Relaxed structures: InGaAsSb

Films of InGaAsSb with (11-20) faces were cut to different thicknesses. Each has the bulk's composition, and bare surfaces. Indices refer to the conventional cell of the ordered crystal (P3m1). The in-plane lattice was held at the bulk's, and all atoms relaxed.

The (11-20) surface of InGaAsSb (P3m1), 4.3 Å film, relaxed in PBEsol (VASP):
8
Lattice="7.1563 0 0 0 7.433 0 0 0 15.1467" pbc="T T F"
Sb 6.022 3.558 5.994
As 2.631 1.375 6.534
Ga 3.696 3.453 7.21
In 0.173 1.524 7.389
In 0.173 5.241 7.758
Ga 3.696 7.17 7.937
As 2.631 5.091 8.612
Sb 6.022 7.274 9.153

The (11-20) surface of InGaAsSb (P3m1), 6.4 Å film, relaxed in PBEsol (VASP):
12
Lattice="7.1563 0 0 0 7.433 0 0 0 17.2935" pbc="T T F"
Sb 6.089 3.947 6.084
As 2.766 1.153 6.461
In 0.212 1.601 6.834
Ga 3.717 3.326 7.054
Ga 3.329 0.097 8.647
In 7.118 4.711 8.647
As 2.665 4.962 8.647
Sb 6.041 7.342 8.647
Ga 3.717 3.326 10.239
In 0.212 1.601 10.459
As 2.766 1.153 10.833
Sb 6.089 3.947 11.21

The (11-20) surface of InGaAsSb (P3m1), 8.6 Å film, relaxed in PBEsol (VASP):
16
Lattice="7.1563 0 0 0 7.433 0 0 0 19.4402" pbc="T T F"
Sb 6.084 3.853 5.916
As 2.767 1.207 6.641
In 0.222 1.665 7.019
Ga 3.81 3.354 7.155
In 0.02 4.817 8.347
As 2.684 4.976 8.637
Ga 3.38 0.021 8.717
Sb 6.077 7.362 8.758
Sb 6.077 3.645 10.682
Ga 3.38 3.737 10.724
As 2.684 1.26 10.803
In 0.02 1.101 11.093
Ga 3.81 7.07 12.285
In 0.222 5.382 12.421
As 2.767 4.923 12.799
Sb 6.084 0.136 13.524
